Relaxed structures: TiAl2

A uniaxial stress strained TiAl2 along [100]. Positive strain is tensile. The atoms and the rest of the lattice relaxed, so that the only stress is the imposed one.

TiAl2 (Cmmm), -2.4% uniaxial strain along [100], relaxed in PBE:
{"group": "Cmmm", "cell": {"a": 3.839, "b": 12.214, "c": 4.038}, "sites": [["Al", "2b", 0, 0.5, 0], ["Al", "2d", 0, 0, 0.5], ["Al", "4j", 0, 0.3275, 0.5], ["Ti", "4i", 0, 0.1565, 0]]}

TiAl2 (Cmmm), -1.2% uniaxial strain along [100], relaxed in PBE:
{"group": "Cmmm", "cell": {"a": 3.887, "b": 12.183, "c": 4.022}, "sites": [["Al", "2b", 0, 0.5, 0], ["Al", "2d", 0, 0, 0.5], ["Al", "4j", 0, 0.3273, 0.5], ["Ti", "4i", 0, 0.1563, 0]]}

TiAl2 (Cmmm), +1.2% uniaxial strain along [100], relaxed in PBE:
{"group": "Cmmm", "cell": {"a": 3.981, "b": 12.129, "c": 3.992}, "sites": [["Al", "2b", 0, 0.5, 0], ["Al", "2d", 0, 0, 0.5], ["Al", "4j", 0, 0.327, 0.5], ["Ti", "4i", 0, 0.1558, 0]]}

TiAl2 (Cmmm), +2.4% uniaxial strain along [100], relaxed in PBE:
{"group": "Cmmm", "cell": {"a": 4.028, "b": 12.105, "c": 3.978}, "sites": [["Al", "2b", 0, 0.5, 0], ["Al", "2d", 0, 0, 0.5], ["Al", "4j", 0, 0.3268, 0.5], ["Ti", "4i", 0, 0.1556, 0]]}

TiAl2 (Cmmm), +2.4% uniaxial strain along [100], other dimensions held, relaxed in PBE:
{"group": "Cmmm", "cell": {"a": 4.028, "b": 12.155, "c": 4.006}, "sites": [["Al", "2b", 0, 0.5, 0], ["Al", "2d", 0, 0, 0.5], ["Al", "4j", 0, 0.3267, 0.5], ["Ti", "4i", 0, 0.1556, 0]]}
